Relaxed structures: Nb3Mo3C4

In Nb3Mo3C4 at 2.5 GPa, every Mo atom was replaced by V, Cr or W. Each began in the structure of Nb3Mo3C4, and the atoms and the lattice relaxed at 2.5 GPa within its symmetry.

Nb3V3C4 (P4mm), at 2.5 GPa, spin-polarized, relaxed in r2SCAN (VASP):
{"group": "P4mm", "cell": {"a": 3.103, "c": 12.188}, "sites": [["C", "1a", 0, 0, 0.163], ["C", "1a", 0, 0, 0.8395], ["C", "1b", 0.5, 0.5, 0.3314], ["C", "1b", 0.5, 0.5, 0.6619], ["Nb", "1a", 0, 0, 0.335], ["Nb", "1a", 0, 0, 0.6615], ["Nb", "1b", 0.5, 0.5, 0.8387], ["V", "1a", 0, 0, 0.0052], ["V", "1b", 0.5, 0.5, 0.1665], ["V", "1b", 0.5, 0.5, 0.4973]]}

Nb3V3C4 (P4mm), at 2.5 GPa, spin-polarized, relaxed in PBEsol (GPAW):
{"group": "P4mm", "cell": {"a": 3.073, "c": 12.156}, "sites": [["C", "1a", 0, 0, 0.1631], ["C", "1a", 0, 0, 0.8391], ["C", "1b", 0.5, 0.5, 0.3319], ["C", "1b", 0.5, 0.5, 0.6621], ["Nb", "1a", 0, 0, 0.335], ["Nb", "1a", 0, 0, 0.6619], ["Nb", "1b", 0.5, 0.5, 0.8387], ["V", "1a", 0, 0, 0.0048], ["V", "1b", 0.5, 0.5, 0.1663], ["V", "1b", 0.5, 0.5, 0.4973]]}

Nb3Cr3C4 (P4mm), at 2.5 GPa, spin-polarized, relaxed in r2SCAN (VASP):
{"group": "P4mm", "cell": {"a": 3.107, "c": 12.284}, "sites": [["C", "1a", 0, 0, 0.1623], ["C", "1a", 0, 0, 0.8355], ["C", "1b", 0.5, 0.5, 0.333], ["C", "1b", 0.5, 0.5, 0.6633], ["Cr", "1a", 0, 0, 0.0055], ["Cr", "1b", 0.5, 0.5, 0.17], ["Cr", "1b", 0.5, 0.5, 0.4984], ["Nb", "1a", 0, 0, 0.3352], ["Nb", "1a", 0, 0, 0.6598], ["Nb", "1b", 0.5, 0.5, 0.8369]]}

Nb3Cr3C4 (P4mm), at 2.5 GPa, spin-polarized, relaxed in PBEsol (GPAW) (doubtful):
{"group": "P4mm", "cell": {"a": 3.069, "c": 11.667}, "sites": [["C", "1a", 0, 0, 0.1637], ["C", "1a", 0, 0, 0.8389], ["C", "1b", 0.5, 0.5, 0.3301], ["C", "1b", 0.5, 0.5, 0.6614], ["Cr", "1a", 0, 0, 0.007], ["Cr", "1b", 0.5, 0.5, 0.1627], ["Cr", "1b", 0.5, 0.5, 0.4963], ["Nb", "1a", 0, 0, 0.3422], ["Nb", "1a", 0, 0, 0.6534], ["Nb", "1b", 0.5, 0.5, 0.8443]]}

Nb3W3C4 (P4mm), at 2.5 GPa, relaxed in r2SCAN (VASP):
{"group": "P4mm", "cell": {"a": 3.116, "c": 12.483}, "sites": [["C", "1a", 0, 0, 0.1706], ["C", "1a", 0, 0, 0.8347], ["C", "1b", 0.5, 0.5, 0.3277], ["C", "1b", 0.5, 0.5, 0.6658], ["Nb", "1a", 0, 0, 0.3463], ["Nb", "1a", 0, 0, 0.6616], ["Nb", "1b", 0.5, 0.5, 0.8367], ["W", "1a", 0, 0, 0.0032], ["W", "1b", 0.5, 0.5, 0.1543], ["W", "1b", 0.5, 0.5, 0.499]]}

Nb3W3C4 (P4mm), at 2.5 GPa, relaxed in PBEsol (GPAW):
{"group": "P4mm", "cell": {"a": 3.089, "c": 12.451}, "sites": [["C", "1a", 0, 0, 0.1706], ["C", "1a", 0, 0, 0.8345], ["C", "1b", 0.5, 0.5, 0.3278], ["C", "1b", 0.5, 0.5, 0.6657], ["Nb", "1a", 0, 0, 0.3454], ["Nb", "1a", 0, 0, 0.6623], ["Nb", "1b", 0.5, 0.5, 0.8366], ["W", "1a", 0, 0, 0.0028], ["W", "1b", 0.5, 0.5, 0.1552], ["W", "1b", 0.5, 0.5, 0.499]]}
